Relaxed structures: Cu2CdSiTe4

In Cu2CdSiTe4, one Cu atom in 8 was replaced by Se or Bi. All runs used one cell of 32 atoms, in which the atoms and the lattice relaxed.

Se substituting for Cu in Cu2CdSiTe4 (I-42m), 1 in 8, spin-polarized, relaxed in r2SCAN:
32
Lattice="-6.1909 -6.2598 0.0569 -6.1028 6.1708 -0.044 -6.133 0.0557 -11.9288" pbc="T T T"
Cd -18.271 0.042 -11.814
Te -10.561 -4.201 -10.436
Te -13.882 -1.658 -10.353
Te -7.73 -1.596 -10.38
Te -10.541 1.708 -10.326
Se -10.37 5.575 -9.182
Cu -12.547 2.775 -9.069
Cu -9.122 0.038 -8.951
Cu -12.251 -2.99 -8.917
Te -13.803 1.117 -7.582
Te -7.372 1.422 -7.627
Te -10.765 -1.384 -7.545
Te -11.219 4.203 -7.228
Cd -9.131 -3.153 -6.012
Si -12.2 0.027 -5.965
Si -6.143 0.001 -5.86
Cd -8.928 2.989 -5.859
Te -4.662 1.495 -4.41
Te -7.4 4.853 -4.394
Te -7.607 -1.403 -4.302
Te -10.807 1.432 -4.325
Cu -2.99 0.117 -3.034
Cu -6.068 3.136 -2.999
Cu -6.153 -3.063 -2.947
Cu -9.223 0.003 -2.882
Te -4.464 -1.524 -1.723
Te -7.768 1.739 -1.647
Te -7.743 -4.554 -1.547
Te -10.591 -1.728 -1.548
Si -3.072 -2.901 -0.107
Si -9.186 -3.166 0.036
Cd -6.124 0.059 -0.024

Se substituting for Cu in Cu2CdSiTe4 (I-42m), 1 in 8, spin-polarized, relaxed in PBEsol:
32
Lattice="-6.1243 -6.1542 0.096 -6.0651 6.095 -0.0031 -6.0034 0.0677 -11.7673" pbc="T T T"
Si -15.063 -2.992 -11.644
Cd -18.002 0.107 -11.548
Te -10.288 -4.145 -10.16
Te -7.572 -1.524 -10.213
Te -13.686 -1.515 -10.114
Te -10.387 1.725 -10.146
Se -10.487 5.563 -8.976
Cu -12.369 2.784 -8.881
Cu -12.05 -2.908 -8.816
Cu -8.978 0.076 -8.807
Te -7.214 1.432 -7.56
Te -13.712 1.107 -7.507
Te -10.608 -1.327 -7.431
Te -11.098 4.097 -7.002
Cd -9.024 -3.114 -5.921
Si -12.082 0.057 -5.863
Cd -8.766 2.883 -5.753
Si -6.085 -0.009 -5.745
Te -4.583 1.49 -4.318
Te -7.332 4.797 -4.306
Te -7.578 -1.374 -4.185
Te -10.708 1.47 -4.213
Cu -2.916 0.126 -2.98
Cu -6.096 -2.992 -2.883
Cu -6.006 3.096 -2.943
Cu -9.165 0.03 -2.789
Te -4.394 -1.496 -1.71
Te -7.66 1.699 -1.596
Te -7.622 -4.469 -1.468
Te -10.506 -1.667 -1.464
Si -3.009 -2.88 -0.1
Cd -6.037 0.006 0.021

Bi substituting for Cu in Cu2CdSiTe4 (I-42m), 1 in 8, relaxed in r2SCAN:
{"group": "I-4", "cell": {"a": 8.86, "c": 24.026}, "sites": [["Bi", "2d", 0, 0.5, 0.75], ["Cd", "8g", 0.2356, 0.7479, 0.1198], ["Cu", "2a", 0, 0, 0], ["Cu", "2b", 0, 0, 0.5], ["Cu", "2c", 0, 0.5, 0.25], ["Cu", "4e", 0, 0, 0.242], ["Cu", "4f", 0, 0.5, 0.5045], ["Si", "8g", 0.2428, 0.2566, 0.1214], ["Te", "8g", 0.0135, 0.2117, 0.6823], ["Te", "8g", 0.0177, 0.7451, 0.4468], ["Te", "8g", 0.0185, 0.2544, 0.1915], ["Te", "8g", 0.0203, 0.7526, 0.942]]}

Bi substituting for Cu in Cu2CdSiTe4 (I-42m), 1 in 8, relaxed in PBEsol:
{"group": "I-4", "cell": {"a": 8.781, "c": 23.773}, "sites": [["Bi", "2d", 0, 0.5, 0.75], ["Cd", "8g", 0.2362, 0.748, 0.1199], ["Cu", "2a", 0, 0, 0], ["Cu", "2b", 0, 0, 0.5], ["Cu", "2c", 0, 0.5, 0.25], ["Cu", "4e", 0, 0, 0.2401], ["Cu", "4f", 0, 0.5, 0.5041], ["Si", "8g", 0.2441, 0.2558, 0.1214], ["Te", "8g", 0.0116, 0.2081, 0.6832], ["Te", "8g", 0.0165, 0.7458, 0.4472], ["Te", "8g", 0.0177, 0.2556, 0.1917], ["Te", "8g", 0.0183, 0.7524, 0.9428]]}
